Computed properties of CuAg3Si2Se6 (P1)

CuAg3Si2Se6 was modelled from Cu2SiSe3 (Cc) by rearranging the Si and Cu atoms into a pattern of space group Imm2, then replacing 75% of the Cu by Ag in an ordered pattern.

Structure relaxed by r2SCAN in the program VASP. Also run on that structure: the hybrid HSE06 (VASP). Relaxed separately: PBEsol (GPAW).

Computing times, on virtual CPUs of a shared AMD EPYC server
Method | k-points | One run
r2SCAN (VASP) | 6×6×5 | not given
r2SCAN (GPAW) | 6×6×5 | 14 min on 8 CPUs
PBEsol (GPAW) | 6×6×5 | 7.5 min on 8 CPUs
HSE06 (VASP) | 3×3×3 | not given
One run is the wall time to compute the 12-atom cell from scratch, at fixed geometry with those k-points, plus any analysis of its bands, orbitals and charges, which differs between methods.

The density of states is a broadened average over interpolated bands, and can be 20% or more from the value at the Fermi level itself.

data_CuAg3Si2Se6
_symmetry_space_group_name_H-M 'P1'
_symmetry_Int_Tables_number 1
_cell_length_a 6.988
_cell_length_b 7.086
_cell_length_c 7.136
_cell_angle_alpha 103.05
_cell_angle_beta 101.52
_cell_angle_gamma 118.96
loop_
_atom_site_label
_atom_site_fract_x
_atom_site_fract_y
_atom_site_fract_z
Si1 0.0788 0.8899 0.4699
Si2 0.5692 0.4133 0.959
Cu1 0.4015 0.5166 0.487
Ag1 0.865 0.0687 0.9583
Ag2 0.2565 0.7845 0.0238
Ag3 0.7052 0.1912 0.4313
Se1 0.1997 0.0457 0.841
Se2 0.6875 0.5294 0.335
Se3 0.4952 0.6523 0.8516
Se4 0.0408 0.1449 0.3561
Se5 0.3296 0.7997 0.3988
Se6 0.8311 0.3765 0.8525

Property | Method and value
Band gap (eV) | r2SCAN gives 0.10, HSE06 gives 0.67, PBEsol gives 0.00
Formation energy (eV/atom) | r2SCAN gives −0.298, PBEsol gives −0.205
Volume per atom (Å³) | r2SCAN gives 23.39, PBEsol gives 23.09
Density of states within 0.4 eV of E_F (states/eV per atom) | PBEsol gives 0.16

At 0 K, the machine-learned potential PET-OMat-S finds no imaginary vibration at the zone centre. Its r2SCAN energy of mixing from Cu2SiSe3 and Ag2SiSe3 in the Cm structure is +6 meV/atom.